Crystal record: NdPd2Sn2 (I4/mmm)

NdPd2Sn2 was modelled from NdPd2Ge2 (I4/mmm) by replacing Ge by Sn.

Method
VASP relaxed the cell in PBEsol, with PBE PAW potentials (Pd, Sn_d, Nd), a 500 eV cutoff, Gaussian smearing of 0.1 eV. That geometry also served for PBEsol+SOC (VASP).

Computing times, on virtual CPUs of a shared AMD EPYC server
Method | k-points | One run
PBEsol (VASP) | 9×9×9 | not given
PBEsol+SOC (VASP) | 9×9×9 | not given
mBEEF (VASP) | 9×9×9 | not given
HSE06 (our DFT code) | 7×7×7 | 2.2 min on 16 CPUs
One run is the wall time to compute the 5-atom cell from scratch, at fixed geometry with those k-points, plus any analysis of its bands, orbitals and charges, which differs between methods.

A machine-learned potential finds that this structure, once disturbed, distorts and gains at least 17 meV per atom. PBEsol: Without U the 4f levels lie too near the Fermi level. PBEsol+SOC: Without U the 4f levels lie too near the Fermi level; the spins' axis needn't be the easy one; such a functional's orbital moments tend to be too small, by 30 to 50% in metallic Fe and Co and several times over in CoO; the orbital moments and any gap depend on which of an open shell's states the run finds, which needn't be the lowest. The density of states is a broadened average over interpolated bands, and can be 20% or more from the value at the Fermi level itself. Bulk NdPd2Sn2 was computed with parallel spins. At its relaxed geometry under PBEsol, the lower of two antiparallel starts ends within 15 meV per magnetic atom, so the true order is left open.

Structure
The crystal is tetragonal (I4/mmm). Its primitive cell in JSON:
{"lattice_angstrom": [[0.0, -4.5385, 0.0], [-4.5385, 0.0, 0.0], [2.2693, -2.2693, -5.4004]], "species": ["Sn", "Sn", "Pd", "Pd", "Nd"], "fractional": [[0.3709, 0.6291, 0.2583], [0.6291, 0.3709, 0.7417], [0.75, 0.75, 0.5], [0.25, 0.25, 0.5], [0.0, 0.0, 0.0]]}

Properties
Formation energy (eV/atom): PBEsol gives −0.714
Spin moment per atom (μB): PBEsol gives 0.72, PBEsol+SOC gives 0.71
Volume per atom (Å³): PBEsol gives 22.25
Density of states at E_F (states/eV per atom): PBEsol gives 2.12, PBEsol+SOC gives 1.66

It has no band gap in PBEsol, and the states at the Fermi level are mainly Nd f. All-electron PBEsol in the program FLEUR disagrees on the density of states at E_F, giving 3.80 states/eV per atom. PBEsol in our DFT code has no result, as its electronic state failed the program's own checks. PBEsol+U in our DFT code has no result, as its electronic state failed the program's own checks.

Stability
At 0 K, the machine-learned potential PET-OMat-S finds a vibration that is very soft or unstable.